Computed properties of MgZn5Bi4 (P-42m)

This crystal was derived from MgCd5As4 (P-42m; itself made from Cd3As2 by substitution) by replacing Cd by Zn, then replacing As by Bi.

We optimised the atoms and lattice with plane-wave PBE in VASP, keeping the symmetry. For comparison we relaxed it with the machine-learned potential PET-OMat-S.

Computing times, on virtual CPUs of a shared server
Method | k-points | One run
PBE (VASP) | 5×5×5 | 3.5 min on 1 CPU
revTPSS (VASP) | 5×5×5 | 4.3 min on 8 CPUs
PET-OMat-S | n/a | under 1 s on 1 CPU
One run is the wall time to compute the 10-atom cell from scratch, at fixed geometry with those k-points, plus any analysis of its bands, orbitals and charges, which differs between methods.

A machine-learned potential finds that this structure, once disturbed, distorts and gains at least 75 meV per atom. The density of states is a broadened average over interpolated bands, and can be 20% or more from the value at the Fermi level itself. The orbitals' densities at the program's own Fermi level add up to more than the PBE density of states. Two such values in three are over 10% too low, and some by half.

The crystal is tetragonal (P-42m). Its primitive cell in fractional coordinates:
a, b, c = 6.542, 6.542, 6.837 Å; α, β, γ = 90°, 90°, 90°
Mg 0 0 0.5
Bi 0.2552 0.2552 0.7545
Bi 0.7448 0.7448 0.7545
Bi 0.7448 0.2552 0.2455
Bi 0.2552 0.7448 0.2455
Zn 0.5 0.5 0
Zn 0.5 0 0.5
Zn 0 0.5 0
Zn 0.5 0 0
Zn 0 0.5 0.5

Method | Formation energy (eV/atom) | Volume per atom (Å³) | Density of states at E_F (states/eV per atom)
PBE | 0.190 | 29.27 | 0.27
PET-OMat-S | 0.201 | 29.47 | n/a

It has no band gap in PBE. With 7×7×7 k-points in place of 5×5×5, PBE gives a density of states at E_F of 0.34 states/eV per atom.

At 0 K, PET-OMat-S finds it unstable, with imaginary vibration at the zone centre (down to 37i cm⁻¹). In PBE it is unstable against its elements.